Relaxed structures from a DFT study of Mn on Ti's site in TiO2 (I41/amd)

They can include metastable forms and reference structures, such as a clean host or a free molecule. Learned potentials proposed many of the starting structures, and made any amorphous part.

A periodic cell (MnO48Ti23, charge +3), relaxed in r2SCAN:
72
Lattice="0 0 9.58 -7.5551 7.5551 0 -9.4438 -1.8888 4.79" pbc="T T T"
Ti -3.862 2.849 1.173
Ti -7.543 6.53 1.223
O -5.668 2.846 1.577
O -9.43 6.676 1.609
O -3.73 2.821 3.125
O -7.542 2.762 3.18
O -7.552 6.529 3.199
O -11.314 6.565 3.183
Ti -9.457 2.863 3.548
Ti -5.647 -0.952 3.595
Ti -5.68 2.819 3.605
Ti -9.435 6.619 3.577
O -5.585 0.941 3.984
O -1.814 0.931 4.001
O -13.208 4.72 3.996
O -5.625 4.701 4
O -9.438 0.947 4.111
O -9.425 4.673 4.061
O -5.706 -0.938 5.584
O -9.459 -0.787 5.604
O -9.438 2.675 5.609
O -13.204 2.829 5.583
O -5.744 2.816 5.575
O -9.471 6.616 5.602
Ti -5.578 0.932 5.961
Mn -9.447 0.952 5.992
Ti -1.856 0.978 5.991
Ti -13.222 4.721 5.988
Ti -5.679 4.705 5.987
Ti -9.459 4.816 6.015
O -7.72 0.929 6.371
O -11.176 0.955 6.373
O -3.778 0.965 6.364
O -11.328 4.691 6.389
O -7.573 4.697 6.401
O -15.118 4.773 6.392
O -9.446 0.934 7.871
O -5.71 0.937 7.916
O -1.897 0.968 7.973
O -13.22 4.706 7.973
O -5.679 4.738 7.976
O -9.445 4.775 7.992
Ti -7.522 0.923 8.423
Ti -11.366 0.961 8.426
Ti -3.766 0.957 8.395
Ti -15.104 4.697 8.381
Ti -11.341 4.742 8.384
Ti -7.564 4.714 8.372
O -7.586 -0.949 8.784
O -11.279 2.831 8.788
O -7.594 2.84 8.789
O -3.822 2.834 8.773
O -11.353 6.624 8.787
O -7.549 6.654 8.847
O -11.336 0.948 10.364
O -7.578 0.94 10.359
O -3.743 0.962 10.364
O -15.136 4.715 10.379
O -11.334 4.73 10.377
O -7.559 4.724 10.397
Ti -7.52 -0.985 10.778
Ti -7.58 2.801 10.771
Ti -11.366 2.87 10.777
Ti -11.32 6.623 10.776
O -9.441 -0.93 11.198
O -5.663 -0.918 11.18
O -13.229 2.83 11.178
O -9.446 2.851 11.194
O -7.554 -0.913 12.773
O -11.328 2.784 12.771
Ti -9.427 -0.973 13.139
Ti -13.238 2.842 13.17

A periodic cell (MnO48Ti23, charge +3, atomic moments summing to 1.9 μB), relaxed in r2SCAN:
72
Lattice="0 0 9.58 -7.5551 7.5551 0 -9.4438 -1.8888 4.79" pbc="T T T"
Ti -3.803 2.823 1.133
Ti -7.553 6.497 1.241
O -5.663 2.832 1.575
O -9.432 6.67 1.6
O -3.755 2.832 3.128
O -7.547 2.797 3.167
O -7.559 6.504 3.208
O -11.313 6.559 3.168
Ti -9.463 2.817 3.514
Ti -5.648 -0.969 3.586
Ti -5.691 2.826 3.584
Ti -9.443 6.607 3.572
O -5.599 0.934 3.975
O -1.812 0.934 3.991
O -13.222 4.709 3.994
O -5.631 4.703 3.998
O -9.441 4.65 4.091
O -9.411 0.974 4.153
O -5.651 -0.956 5.571
O -13.202 2.82 5.575
O -5.745 2.807 5.567
O -9.451 6.651 5.59
O -9.489 -0.802 5.789
O -9.472 2.752 5.787
Ti -5.595 0.919 5.925
Ti -1.865 1.005 5.992
Ti -13.223 4.71 5.982
Ti -5.683 4.696 5.978
Ti -9.454 4.88 6.026
Mn -9.395 1.12 6.108
O -11.237 0.822 6.331
O -7.648 0.861 6.334
O -3.772 0.957 6.369
O -11.324 4.689 6.387
O -7.581 4.689 6.394
O -15.132 4.801 6.383
O -5.688 0.943 7.917
O -9.428 0.996 7.891
O -1.887 0.984 7.979
O -13.227 4.7 7.966
O -5.687 4.746 7.968
O -9.442 4.819 8.001
Ti -11.417 0.933 8.379
Ti -7.463 0.921 8.425
Ti -3.76 0.935 8.371
Ti -15.108 4.702 8.386
Ti -11.339 4.728 8.372
Ti -7.565 4.747 8.376
O -7.602 -0.949 8.781
O -11.261 2.812 8.753
O -7.599 2.835 8.767
O -3.82 2.825 8.765
O -11.359 6.613 8.771
O -7.544 6.701 8.883
O -11.358 0.95 10.334
O -7.536 0.929 10.349
O -3.79 0.938 10.346
O -15.153 4.713 10.372
O -11.332 4.713 10.355
O -7.562 4.7 10.37
Ti -7.532 -0.984 10.786
Ti -7.536 2.798 10.761
Ti -11.369 2.854 10.764
Ti -11.334 6.616 10.759
O -5.667 -0.955 11.18
O -9.439 -0.878 11.224
O -13.237 2.815 11.165
O -9.446 2.809 11.2
O -11.338 2.8 12.747
O -7.556 -0.928 12.781
Ti -9.429 -0.883 13.151
Ti -13.24 2.838 13.162

A periodic cell (MnO48Ti23, charge +1, atomic moments summing to 2 μB), relaxed in r2SCAN:
72
Lattice="0 0 9.58 -7.5551 7.5551 0 -9.4438 -1.8888 4.79" pbc="T T T"
Ti -3.767 2.831 1.165
Ti -7.563 6.61 1.235
O -5.655 2.843 1.586
O -9.449 6.634 1.615
O -3.734 2.824 3.139
O -7.538 2.806 3.186
O -11.329 6.568 3.188
O -7.56 6.563 3.203
Ti -5.669 -0.949 3.59
Ti -9.446 2.824 3.6
Ti -5.658 2.838 3.574
Ti -9.454 6.599 3.61
O -5.614 0.947 3.98
O -1.867 0.928 3.997
O -13.21 4.721 3.997
O -5.632 4.717 3.997
O -9.427 0.943 4.089
O -9.432 4.676 4.051
O -5.696 -0.94 5.578
O -13.222 2.835 5.576
O -5.696 2.834 5.57
O -9.45 6.601 5.598
O -9.463 -0.872 5.661
O -9.459 2.761 5.661
Mn -9.425 0.944 5.988
Ti -5.651 0.949 5.95
Ti -1.884 0.945 5.986
Ti -13.223 4.72 5.987
Ti -9.444 4.721 6.023
Ti -5.667 4.722 5.988
O -11.264 0.95 6.323
O -7.627 0.952 6.305
O -3.785 0.955 6.378
O -11.336 4.721 6.398
O -7.557 4.714 6.406
O -15.116 4.757 6.399
O -9.434 0.935 7.883
O -5.708 0.937 7.924
O -1.901 0.95 7.979
O -13.222 4.706 7.977
O -9.44 4.748 7.995
O -5.669 4.741 7.977
Ti -11.325 0.941 8.362
Ti -7.557 0.945 8.384
Ti -3.787 0.94 8.37
Ti -15.108 4.72 8.386
Ti -11.34 4.719 8.388
Ti -7.551 4.731 8.399
O -7.563 -0.941 8.785
O -11.299 2.826 8.784
O -7.557 2.846 8.786
O -3.801 2.828 8.771
O -11.351 6.612 8.786
O -7.548 6.653 8.838
O -11.321 0.939 10.344
O -7.586 0.951 10.345
O -3.774 0.944 10.36
O -15.133 4.727 10.375
O -11.338 4.718 10.374
O -7.567 4.734 10.388
Ti -7.555 -0.945 10.78
Ti -11.329 2.826 10.774
Ti -7.549 2.836 10.78
Ti -11.333 6.608 10.776
O -9.449 -0.915 11.212
O -5.673 -0.921 11.182
O -13.219 2.831 11.18
O -9.439 2.83 11.211
O -7.559 -0.937 12.771
O -11.326 2.801 12.771
Ti -9.448 -0.939 13.182
Ti -13.22 2.839 13.167

A periodic cell (MnO48Ti23, charge +1, atomic moments summing to 3.8 μB), relaxed in r2SCAN:
72
Lattice="0 0 9.58 -7.5551 7.5551 0 -9.4438 -1.8888 4.79" pbc="T T T"
Ti -3.76 2.825 1.167
Ti -7.56 6.624 1.223
O -5.665 2.838 1.591
O -9.452 6.631 1.61
O -7.541 2.808 3.197
O -3.74 2.827 3.151
O -11.328 6.577 3.192
O -7.557 6.564 3.203
Ti -5.67 -0.943 3.586
Ti -9.442 2.827 3.608
Ti -5.659 2.841 3.573
Ti -9.45 6.606 3.613
O -5.615 0.947 3.981
O -1.867 0.932 3.989
O -13.209 4.722 3.994
O -9.438 4.686 4.032
O -5.635 4.717 3.995
O -9.443 0.943 4.094
O -5.687 -0.944 5.583
O -13.231 2.835 5.582
O -5.684 2.837 5.576
O -9.445 6.607 5.593
O -9.454 -0.91 5.661
O -9.441 2.802 5.662
Mn -9.444 0.943 5.988
Ti -5.678 0.946 5.965
Ti -1.888 0.936 5.991
Ti -13.222 4.718 5.988
Ti -9.438 4.702 6.019
Ti -5.665 4.717 5.989
O -11.302 0.95 6.315
O -7.589 0.944 6.308
O -3.782 0.947 6.38
O -15.113 4.74 6.392
O -11.335 4.72 6.39
O -7.55 4.724 6.402
O -9.439 0.938 7.88
O -5.7 0.946 7.939
O -1.901 0.954 7.984
O -13.22 4.705 7.978
O -9.44 4.748 7.991
O -5.667 4.744 7.98
Ti -11.324 0.946 8.365
Ti -7.563 0.949 8.369
Ti -3.787 0.943 8.364
Ti -15.108 4.728 8.39
Ti -11.338 4.723 8.391
Ti -7.552 4.733 8.403
O -7.558 -0.943 8.78
O -11.299 2.827 8.781
O -7.555 2.845 8.781
O -3.798 2.831 8.772
O -11.347 6.611 8.785
O -7.547 6.645 8.825
O -11.322 0.938 10.343
O -7.59 0.948 10.339
O -3.788 0.941 10.363
O -15.125 4.728 10.374
O -11.338 4.715 10.373
O -7.575 4.726 10.386
Ti -7.556 -0.946 10.777
Ti -11.324 2.82 10.776
Ti -7.549 2.832 10.774
Ti -11.331 6.605 10.773
O -9.447 -0.922 11.215
O -5.674 -0.926 11.184
O -13.216 2.826 11.182
O -9.441 2.823 11.214
O -7.557 -0.926 12.778
O -11.327 2.81 12.779
Ti -9.447 -0.936 13.188
Ti -13.22 2.841 13.162

A periodic cell (MnO48Ti23, charge -1, atomic moments summing to 3.9 μB), relaxed in r2SCAN:
72
Lattice="0 0 9.58 -7.5551 7.5551 0 -9.4438 -1.8888 4.79" pbc="T T T"
Ti -3.767 2.829 1.193
Ti -7.558 6.623 1.2
O -5.688 2.831 1.615
O -9.452 6.601 1.605
O -7.566 2.825 3.196
O -3.791 2.838 3.197
O -11.335 6.61 3.184
O -7.556 6.605 3.194
Ti -5.667 -0.942 3.592
Ti -9.447 2.837 3.638
Ti -5.676 2.834 3.589
Ti -9.442 6.621 3.598
O -5.655 0.946 3.993
O -1.886 0.956 3.988
O -13.215 4.72 3.996
O -9.451 4.734 3.988
O -5.668 4.725 4
O -9.438 0.943 4.08
O -9.453 -1.005 5.586
O -5.658 -0.949 5.575
O -13.245 2.838 5.574
O -5.662 2.842 5.581
O -9.447 2.894 5.587
O -9.442 6.632 5.569
Mn -9.445 0.943 5.988
Ti -5.679 0.948 5.984
Ti -1.884 0.95 5.987
Ti -13.221 4.721 5.987
Ti -9.44 4.71 5.991
Ti -5.664 4.724 5.988
O -7.497 0.947 6.388
O -11.393 0.952 6.389
O -3.758 0.96 6.406
O -15.106 4.714 6.401
O -11.338 4.744 6.401
O -7.548 4.749 6.395
O -9.443 0.937 7.895
O -5.651 0.93 7.986
O -1.877 0.937 7.986
O -13.22 4.713 7.979
O -9.44 4.715 7.983
O -5.662 4.702 7.973
Ti -11.337 0.948 8.336
Ti -7.551 0.939 8.337
Ti -3.767 0.94 8.38
Ti -15.112 4.724 8.383
Ti -11.331 4.717 8.384
Ti -7.555 4.709 8.386
O -7.551 -0.946 8.783
O -11.317 2.833 8.784
O -7.546 2.821 8.778
O -3.772 2.829 8.784
O -11.317 6.606 8.79
O -7.534 6.596 8.779
O -11.325 0.949 10.356
O -7.578 0.94 10.354
O -3.799 0.936 10.371
O -15.115 4.728 10.37
O -11.343 4.717 10.37
O -7.572 4.701 10.36
Ti -7.567 -0.931 10.778
Ti -11.319 2.819 10.778
Ti -7.56 2.828 10.777
Ti -11.334 6.607 10.779
O -9.44 -0.923 11.2
O -5.672 -0.938 11.185
O -13.217 2.842 11.185
O -9.449 2.827 11.2
O -7.553 -0.943 12.77
O -11.333 2.816 12.77
Ti -9.439 -0.95 13.217
Ti -13.219 2.83 13.172

A periodic cell (MnO48Ti23, atomic moments summing to 2.9 μB), relaxed in r2SCAN:
72
Lattice="0 0 9.58 -7.5551 7.5551 0 -9.4438 -1.8888 4.79" pbc="T T T"
Ti -3.749 2.827 1.172
Ti -7.561 6.64 1.222
O -5.664 2.839 1.595
O -9.452 6.615 1.614
O -7.545 2.811 3.191
O -3.749 2.826 3.153
O -11.332 6.584 3.189
O -7.56 6.581 3.199
Ti -5.67 -0.946 3.592
Ti -9.443 2.827 3.62
Ti -5.664 2.841 3.574
Ti -9.453 6.606 3.611
O -5.634 0.948 3.986
O -1.874 0.935 3.994
O -13.212 4.72 3.994
O -9.435 4.693 4.032
O -5.644 4.721 3.995
O -9.437 0.943 4.089
O -9.453 -0.916 5.637
O -5.676 -0.945 5.574
O -13.231 2.835 5.574
O -9.445 2.805 5.639
O -5.673 2.841 5.571
O -9.449 6.607 5.59
Mn -9.442 0.945 5.989
Ti -1.893 0.938 5.989
Ti -5.692 0.95 5.963
Ti -13.221 4.721 5.987
Ti -9.438 4.693 6.012
Ti -5.665 4.722 5.987
O -11.306 0.947 6.338
O -7.584 0.953 6.337
O -3.783 0.955 6.386
O -15.11 4.733 6.402
O -11.335 4.73 6.401
O -7.55 4.741 6.406
O -9.442 0.936 7.883
O -5.692 0.936 7.945
O -1.896 0.944 7.983
O -13.22 4.708 7.98
O -9.438 4.73 7.991
O -5.664 4.725 7.979
Ti -11.33 0.943 8.353
Ti -7.558 0.944 8.354
Ti -3.781 0.937 8.366
Ti -15.109 4.725 8.384
Ti -11.337 4.718 8.385
Ti -7.549 4.726 8.401
O -7.56 -0.942 8.783
O -11.304 2.826 8.784
O -7.552 2.84 8.782
O -3.785 2.827 8.775
O -11.338 6.608 8.785
O -7.545 6.636 8.821
O -11.325 0.941 10.346
O -7.587 0.949 10.342
O -3.793 0.938 10.36
O -15.123 4.73 10.372
O -11.34 4.716 10.371
O -7.568 4.727 10.38
Ti -7.562 -0.937 10.778
Ti -11.322 2.821 10.778
Ti -7.548 2.838 10.775
Ti -11.333 6.608 10.777
O -9.449 -0.916 11.212
O -5.674 -0.928 11.184
O -13.217 2.838 11.183
O -9.441 2.828 11.21
O -7.558 -0.937 12.773
O -11.326 2.805 12.772
Ti -9.445 -0.941 13.202
Ti -13.218 2.837 13.169

A periodic cell (MnO48Ti23, charge +2, atomic moments summing to 1.1 μB), relaxed in r2SCAN:
72
Lattice="0 0 9.58 -7.5551 7.5551 0 -9.4438 -1.8888 4.79" pbc="T T T"
Ti -3.844 2.831 1.177
Ti -7.55 6.643 1.23
O -5.657 2.836 1.577
O -9.453 6.603 1.618
O -3.7 2.823 3.105
O -7.536 2.772 3.181
O -11.331 6.576 3.196
O -7.554 6.57 3.192
Ti -9.447 2.906 3.548
Ti -5.674 -0.956 3.598
Ti -5.656 2.812 3.593
Ti -9.452 6.627 3.58
O -5.587 0.938 3.976
O -1.848 0.932 3.999
O -13.217 4.71 4.001
O -9.426 4.699 4.049
O -5.623 4.692 4.003
O -9.449 0.973 4.128
O -9.46 -0.946 5.584
O -5.726 -0.944 5.587
O -13.162 2.813 5.583
O -9.453 2.792 5.641
O -5.736 2.807 5.571
O -9.447 6.621 5.605
Mn -9.436 1.055 5.908
Ti -5.563 0.932 5.966
Ti -1.826 0.96 6.002
Ti -13.227 4.712 5.991
Ti -5.68 4.708 5.995
Ti -9.446 4.805 6.044
O -11.144 0.896 6.303
O -7.76 0.878 6.272
O -3.774 0.956 6.369
O -15.106 4.689 6.398
O -11.333 4.731 6.399
O -7.562 4.696 6.4
O -5.742 0.934 7.89
O -9.434 0.991 7.903
O -1.902 0.958 7.981
O -13.223 4.707 7.979
O -9.444 4.741 7.997
O -5.665 4.718 7.979
Ti -11.291 0.944 8.407
Ti -7.587 0.902 8.438
Ti -3.786 0.941 8.387
Ti -15.104 4.689 8.385
Ti -11.348 4.729 8.386
Ti -7.55 4.684 8.397
O -7.568 -0.969 8.789
O -11.318 2.831 8.789
O -7.548 2.821 8.786
O -3.82 2.818 8.768
O -11.363 6.617 8.789
O -7.543 6.601 8.792
O -11.306 0.944 10.348
O -7.593 0.932 10.35
O -3.752 0.945 10.365
O -15.135 4.704 10.384
O -11.353 4.722 10.379
O -7.567 4.715 10.376
Ti -7.549 -0.975 10.791
Ti -11.362 2.851 10.767
Ti -7.571 2.856 10.765
Ti -11.334 6.606 10.788
O -9.442 -0.933 11.205
O -5.677 -0.932 11.192
O -13.222 2.81 11.183
O -9.444 2.864 11.194
O -7.569 -0.912 12.784
O -11.319 2.785 12.772
Ti -9.446 -1.031 13.226
Ti -13.226 2.827 13.174

A periodic cell (MnO48Ti23, charge +2, atomic moments summing to 2.8 μB), relaxed in r2SCAN:
72
Lattice="0 0 9.58 -7.5551 7.5551 0 -9.4438 -1.8888 4.79" pbc="T T T"
Ti -3.801 2.83 1.144
Ti -7.555 6.572 1.216
O -5.676 2.843 1.587
O -9.44 6.644 1.608
O -7.555 2.802 3.187
O -3.77 2.82 3.154
O -7.555 6.542 3.202
O -11.317 6.575 3.186
Ti -5.652 -0.952 3.582
Ti -9.461 2.796 3.596
Ti -5.703 2.843 3.582
Ti -9.438 6.588 3.598
O -5.62 0.944 3.984
O -1.819 0.931 3.987
O -13.209 4.721 3.996
O -5.643 4.715 3.996
O -9.436 0.943 4.095
O -9.437 4.663 4.058
O -5.675 -0.945 5.58
O -13.233 2.834 5.584
O -5.694 2.834 5.575
O -9.452 6.604 5.592
O -9.453 -0.839 5.678
O -9.449 2.733 5.672
Ti -5.645 0.939 5.938
Ti -1.877 0.956 5.989
Ti -13.22 4.719 5.989
Ti -5.669 4.716 5.985
Ti -9.444 4.754 6.008
Mn -9.441 0.953 6.075
O -11.307 0.946 6.332
O -7.584 0.94 6.337
O -3.772 0.943 6.38
O -11.33 4.699 6.391
O -7.561 4.716 6.401
O -15.117 4.763 6.389
O -9.446 0.939 7.847
O -5.672 0.949 7.946
O -1.885 0.96 7.978
O -13.221 4.711 7.975
O -5.678 4.742 7.979
O -9.442 4.768 7.991
Ti -11.427 0.944 8.391
Ti -7.463 0.949 8.39
Ti -3.743 0.941 8.367
Ti -15.112 4.719 8.384
Ti -11.336 4.728 8.384
Ti -7.563 4.751 8.386
O -7.598 -0.932 8.767
O -11.273 2.814 8.77
O -7.598 2.843 8.774
O -3.799 2.832 8.774
O -11.34 6.613 8.784
O -7.548 6.668 8.851
O -11.357 0.939 10.347
O -7.555 0.947 10.343
O -3.771 0.943 10.363
O -15.126 4.733 10.368
O -11.332 4.711 10.366
O -7.573 4.729 10.385
Ti -7.546 -0.959 10.782
Ti -11.335 2.838 10.782
Ti -7.56 2.815 10.772
Ti -11.327 6.607 10.77
O -9.441 -0.903 11.214
O -5.664 -0.931 11.177
O -13.224 2.834 11.179
O -9.448 2.804 11.213
O -7.548 -0.933 12.771
O -11.336 2.808 12.77
Ti -9.423 -0.898 13.176
Ti -13.233 2.848 13.159

A periodic cell (MnO48Ti23, charge -1, atomic moments summing to 3.9 μB), relaxed in r2SCAN:
72
Lattice="0 0 9.58 -7.5551 7.5551 0 -9.4438 -1.8888 4.79" pbc="T T T"
Ti -3.725 2.815 1.216
Ti -7.553 6.65 1.209
O -5.652 2.837 1.612
O -9.443 6.61 1.623
O -7.539 2.83 3.19
O -3.765 2.808 3.192
O -11.329 6.576 3.202
O -7.552 6.609 3.204
Ti -5.668 -0.958 3.604
Ti -9.432 2.776 3.58
Ti -5.639 2.82 3.588
Ti -9.443 6.572 3.622
O -9.439 0.929 3.859
O -5.668 0.929 4.004
O -1.905 0.916 4.024
O -13.214 4.707 4.014
O -9.421 4.695 4.025
O -5.652 4.708 4.007
O -5.68 -0.958 5.592
O -9.442 -0.926 5.586
O -13.219 2.821 5.591
O -9.453 2.787 5.588
O -5.672 2.822 5.588
O -9.453 6.577 5.603
Mn -9.443 0.932 5.955
Ti -5.72 0.936 6.004
Ti -1.914 0.912 5.997
Ti -13.218 4.709 6
Ti -9.438 4.658 5.995
Ti -5.668 4.705 6
O -11.31 0.923 6.419
O -7.574 0.939 6.417
O -3.79 0.926 6.4
O -15.11 4.72 6.41
O -11.33 4.714 6.408
O -7.554 4.714 6.414
O -5.672 0.934 7.982
O -1.897 0.902 7.984
O -13.219 4.698 7.987
O -9.44 4.68 7.996
O -5.663 4.71 7.99
O -9.439 0.93 8.154
Ti -11.282 0.918 8.405
Ti -7.595 0.94 8.411
Ti -3.799 0.931 8.378
Ti -15.107 4.712 8.402
Ti -11.33 4.704 8.399
Ti -7.554 4.723 8.414
O -7.519 -0.96 8.809
O -11.348 2.821 8.806
O -7.517 2.834 8.81
O -3.747 2.82 8.794
O -11.329 6.595 8.798
O -7.551 6.608 8.813
O -11.354 0.929 10.405
O -7.545 0.935 10.407
O -3.791 0.93 10.379
O -15.116 4.705 10.384
O -11.34 4.714 10.382
O -7.558 4.728 10.393
Ti -7.556 -0.949 10.792
Ti -11.328 2.811 10.786
Ti -7.532 2.841 10.79
Ti -11.325 6.601 10.79
O -9.447 -0.967 11.178
O -5.66 -0.954 11.198
O -13.225 2.829 11.195
O -9.44 2.839 11.174
O -7.549 -0.984 12.772
O -11.334 2.84 12.771
Ti -9.455 -0.934 13.161
Ti -13.215 2.817 13.183

A periodic cell (MnO96Ti47, charge +3, atomic moments summing to 1.9 μB), relaxed in r2SCAN:
144
Lattice="0 -7.5551 9.58 0 7.5551 9.58 -11.3326 -7.5551 0" pbc="T T T"
O -3.744 -2.819 0.79
Ti -7.486 -4.725 1.145
O -5.664 -4.698 1.578
O -1.876 -0.852 1.599
O -7.574 -4.709 3.14
O -3.782 -4.717 3.175
O 0 -1.015 3.209
O -3.769 -0.931 3.182
Ti -9.441 -8.495 3.598
Ti -9.356 -4.722 3.644
Ti -5.635 -4.711 3.596
Ti -1.891 -0.934 3.602
O -9.519 -6.592 3.988
O -5.683 -6.599 3.986
O -5.675 -2.827 3.992
O -1.908 -2.825 4.004
O -1.805 0.963 3.991
O -9.44 -8.485 5.58
O -9.424 -4.711 5.575
O -5.667 -4.713 5.566
O -1.889 -4.712 5.587
O -5.666 -0.935 5.573
O -1.893 -0.929 5.582
O -1.896 2.842 5.572
Ti -9.408 -10.385 5.985
Ti -9.437 -6.62 6.006
Ti -5.675 -6.606 5.978
Ti -9.442 -2.809 6.004
Ti -5.676 -2.821 5.981
Ti -1.923 -2.822 5.982
Ti -1.885 0.949 6.002
O -11.331 -6.591 6.415
O -7.562 -6.598 6.392
O -3.781 -6.608 6.391
O -11.329 -2.828 6.411
O -7.561 -2.826 6.392
O -3.783 -2.82 6.394
O 0 -2.826 6.412
O -3.767 0.958 6.391
O -9.44 -10.398 7.976
O -9.449 -6.628 7.984
O -5.673 -6.6 7.968
O -1.889 -6.56 7.991
O -9.45 -2.787 7.983
O -5.67 -2.825 7.975
O -1.89 -2.847 7.98
O -1.879 0.929 7.985
O -5.657 0.953 7.968
O -1.878 4.766 7.98
Ti 0 -6.558 8.343
Ti -0.004 -2.823 8.313
Ti -7.548 -10.37 8.38
Ti -7.547 -6.603 8.39
Ti -3.789 -6.613 8.374
Ti -7.55 -2.819 8.386
Ti -3.787 -2.818 8.382
Ti -7.543 0.945 8.37
Ti -3.783 0.95 8.385
Ti 0 0.966 8.37
Ti 0 4.753 8.374
O -7.538 -8.495 8.793
O -3.777 -8.488 8.783
O -11.329 -4.697 8.795
O -7.564 -4.712 8.788
O -3.801 -4.715 8.782
O -7.548 -0.932 8.786
O -3.786 -0.941 8.793
O -3.759 2.841 8.785
O -11.32 -12.243 8.946
O -11.329 -8.539 8.862
O -11.331 -0.85 8.866
O -7.617 -10.393 10.375
O -11.329 -6.575 10.385
O -7.571 -6.606 10.376
O -3.792 -6.604 10.367
O -11.331 -2.811 10.385
O -7.587 -2.817 10.373
O -3.714 -2.837 10.377
O -3.76 0.95 10.374
O -7.546 0.955 10.367
O -0.023 -2.892 10.536
O -0.011 -6.477 10.585
Ti -3.806 -4.725 10.729
Ti -7.551 -8.497 10.777
Ti -3.782 -8.489 10.773
Ti -11.324 -4.687 10.796
Ti -7.562 -4.712 10.763
Ti -7.546 -0.931 10.774
Ti -3.776 -0.941 10.777
Ti 0.001 -0.812 10.82
Ti -3.747 2.841 10.76
Ti -0.002 6.556 10.824
Mn -11.308 -12.102 10.867
O -9.549 -12.343 11.13
O -1.784 -4.814 11.148
O -9.457 -8.522 11.185
O -5.669 -8.514 11.177
O -9.445 -4.707 11.189
O -5.655 -4.699 11.162
O -5.661 -0.952 11.176
O -1.875 -0.955 11.186
O -9.459 -0.842 11.175
O -1.879 2.847 11.19
O -11.319 -12.159 12.699
O -3.751 -4.707 12.729
O -7.559 -8.491 12.768
O -11.331 -8.427 12.787
O -11.329 -4.701 12.773
O -7.543 -4.717 12.756
O -7.561 -0.934 12.76
O -3.771 -0.941 12.769
Ti -9.44 -8.476 13.178
Ti -5.663 -8.49 13.171
Ti -9.439 -4.71 13.178
Ti -5.689 -4.71 13.169
Ti -1.963 -4.72 13.201
Ti -5.665 -0.937 13.17
Ti -1.891 -0.921 13.18
Ti -1.887 2.845 13.182
O -9.502 -10.386 13.562
O -9.431 -6.594 13.588
O -5.646 -6.598 13.566
O -9.42 -2.825 13.581
O -5.654 -2.827 13.571
O -1.821 -2.834 13.556
O -1.897 0.96 13.588
O -5.663 -4.713 15.147
O -9.446 -8.49 15.164
O -9.443 -4.708 15.167
O -5.664 -0.935 15.152
O -1.885 -0.939 15.163
Ti -9.418 -6.595 15.571
Ti -5.65 -6.602 15.558
Ti -5.653 -2.823 15.56
Ti -1.888 -2.813 15.581
Ti -1.912 0.961 15.571
O -7.551 -6.606 15.971
O -7.546 -2.819 15.971
O -3.767 -2.831 15.969
O 0.001 0.977 16.008
O -9.443 -6.564 17.572
O -5.659 -2.823 17.553
Ti -3.782 -2.821 17.964
O -7.517 -4.713 18.357
